Trigonal PdAg4Cd2In from first principles

PdAg4Cd2In was derived from PdAg4Cd2Zn (R-3m; itself made from AuAg2Cd by substitution) by replacing Zn by In.

Structure relaxed by PBE in the program VASP. Relaxed separately: the machine-learned potential MACE-MPA-0.

Computing times, on virtual CPUs of a shared server
Method | k-points | One run
PBE (VASP) | 10×10×10 | 2.5 min on 4 CPUs
MACE-MPA-0 | n/a | under 1 s on 1 CPU
One run is the wall time to compute the 8-atom cell from scratch, at fixed geometry with those k-points, plus any analysis of its bands, orbitals and charges, which differs between methods.

A machine-learned potential finds that this structure, once disturbed, distorts and gains at least 21 meV per atom. The density of states is a broadened average over interpolated bands, and can be 20% or more from the value at the Fermi level itself.

The crystal is trigonal (R-3m). Its primitive cell in fractional coordinates:
a, b, c = 4.724, 4.724, 8.285 Å; α, β, γ = 106.56°, 106.56°, 60°
In 0.5 0.5 0.5
Pd 0 0 0
Ag 0.3747 0.3747 0.124
Ag 0.1231 0.1231 0.3692
Ag 0.8769 0.8769 0.6308
Ag 0.6253 0.6253 0.876
Cd 0.745 0.745 0.2349
Cd 0.255 0.255 0.7651

Method | Formation energy (eV/atom) | Volume per atom (Å³) | Density of states at E_F (states/eV per atom)
PBE | −0.073 | 18.90 | 0.29
MACE-MPA-0 | −0.079 | 18.88 | n/a

It has no band gap in PBE. Local-orbital BLYP in the program SIESTA disagrees on the volume per atom, giving 20.50 Å³.

At 0 K, MACE-MPA-0 finds almost no stiffness against one strain.